Mg4Te3O (P-43m)

Mg4Te3O was derived from BeTe (F-43m) by replacing 25% of the Te by O in an ordered pattern, then replacing Be by Mg.

Method
The geometry is from r2SCAN (our DFT code, 500 eV cutoff) under symmetry constraints. Values from the hybrid HSE06 (our DFT code), PBEsol (VASP) and the machine-learned potential SevenNet-0 follow a separate relaxation.

Computing times, on virtual CPUs of a shared AMD EPYC server
Method | k-points | One run
r2SCAN (our DFT code) | 8×8×8 | 58 s on 1 CPU
r2SCAN (VASP) | 8×8×8 | not given
PBEsol (VASP) | 8×8×8 | not given
rSCAN (GPAW) | 8×8×8 | not given
OFR2 (VASP) | 8×8×8 | not given
r2SCANh (VASP) | 3×3×3 | not given
HSE06 (our DFT code) | 8×8×8 | 47 s on 16 CPUs
SevenNet-0 | n/a | under 1 s on 1 CPU
One run is the wall time to compute the 8-atom cell from scratch, at fixed geometry with those k-points, plus any analysis of its bands, orbitals and charges, which differs between methods. Semilocal runs correct the energies, forces and stresses of r2SCANh (VASP) for a coarse k-mesh, and a single run's time leaves them out.

Spin-orbit coupling is left out of the properties listed below, though the crystal holds Te.

Structure
data_Mg4Te3O
_symmetry_space_group_name_H-M 'P-43m'
_symmetry_Int_Tables_number 215
_cell_length_a 5.949
_cell_length_b 5.949
_cell_length_c 5.949
_cell_angle_alpha 90
_cell_angle_beta 90
_cell_angle_gamma 90
loop_
_atom_site_label
_atom_site_fract_x
_atom_site_fract_y
_atom_site_fract_z
Mg1 0.202 0.202 0.798
O1 0 0 0
Te1 0 0.5 0.5

Mg has 1 O at 2.08 and 3 Te at 2.78 Å.

Stability
At 0 K, r2SCAN finds no imaginary vibration at the zone centre.

Properties
Property | r2SCAN | HSE06 | PBEsol | SevenNet-0
Band gap (eV) | 0.65 | 0.92 | 0.08 | n/a
Formation energy (eV/atom) | −1.308 | −1.260 | −1.124 | −1.214
Volume per atom (Å³) | 26.32 | 26.21 | 26.01 | 27.50
Bulk modulus (GPa) | n/a | 49 | 48 | 46
Harmonic-mean electron mass (m_e) | 0.198 | 0.194 | n/a | n/a
Harmonic-mean hole mass (m_e) | 0.54 | 0.51 | n/a | n/a
Shear modulus (GPa) | n/a | 18 | 14 | 13
Debye temperature from elasticity (K) | n/a | 238 | 212 | 206
Highest TO phonon at Γ (cm⁻¹) | 387 | 390 | 394 | 344

In r2SCAN the gap is indirect; the valence edge is mainly Te p; the conduction edge is mainly Mg s and Te s.